Relaxed structures: GeSi9

In GeSi9, every Ge atom was replaced by C or Sn. Each began in the structure of GeSi9, and the atoms and the lattice relaxed within its symmetry.

SnSi9 (Imm2), held on the lattice of GeSi9, relaxed in PBEsol (VASP):
{"group": "Imm2", "cell": {"a": 3.863, "b": 19.284, "c": 5.45}, "sites": [["Si", "2a", 0, 0, 0.7098], ["Si", "4d", 0, 0.104, 0.4992], ["Si", "4d", 0, 0.1996, 0.7592], ["Si", "4d", 0, 0.2957, 0.5005], ["Si", "4d", 0, 0.3907, 0.7604], ["Sn", "2b", 0, 0.5, 0.5017]]}
